CuGaIBr3 (Cm)

This crystal was built from CuGaBr4 (C2/m; itself made from CdCl2 by substitution) by replacing 25% of the Br by I in an ordered pattern.

VASP relaxed the cell in PBE+D3(BJ), with PBE PAW potentials (Cu, Ga_d, Br, I), a 500 eV cutoff, Gaussian smearing of 0.1 eV.

Computing times, on virtual CPUs of a shared server
Method | k-points | One run
PBE+D3(BJ) (VASP) | 10×10×5 | 3.4 min on 6 CPUs
One run is the wall time to compute the 6-atom cell from scratch, at fixed geometry with those k-points, plus any analysis of its bands, orbitals and charges, which differs between methods.

A machine-learned potential finds that this structure, once disturbed, distorts and gains at least 49 meV per atom. Spin-orbit coupling is left out of the properties listed below, though the crystal holds I. The formation energy's elemental references include the Br2 molecule and the I2 molecule.

data_CuGaIBr3
_symmetry_space_group_name_H-M 'Cm'
_symmetry_Int_Tables_number 8
_cell_length_a 12.905
_cell_length_b 3.871
_cell_length_c 6.542
_cell_angle_alpha 90
_cell_angle_beta 101.34
_cell_angle_gamma 90
loop_
_atom_site_label
_atom_site_fract_x
_atom_site_fract_y
_atom_site_fract_z
Cu1 0.9991 0 0.9998
Ga1 0.5026 0 0.5013
I1 0.8703 0 0.6237
Br1 0.6173 0 0.8574
Br2 0.3918 0 0.1409
Br3 0.1188 0 0.377

Ga has 4 Br at 2.50 to 2.67 and 2 I at 2.80 Å; Cu has 5 Br at 2.64 to 2.74 and 1 I at 2.68 Å.

Property | PBE+D3(BJ)
Band gap (eV) | 0.15
Formation energy (eV/atom) | −0.670
Volume per atom (Å³) | 26.70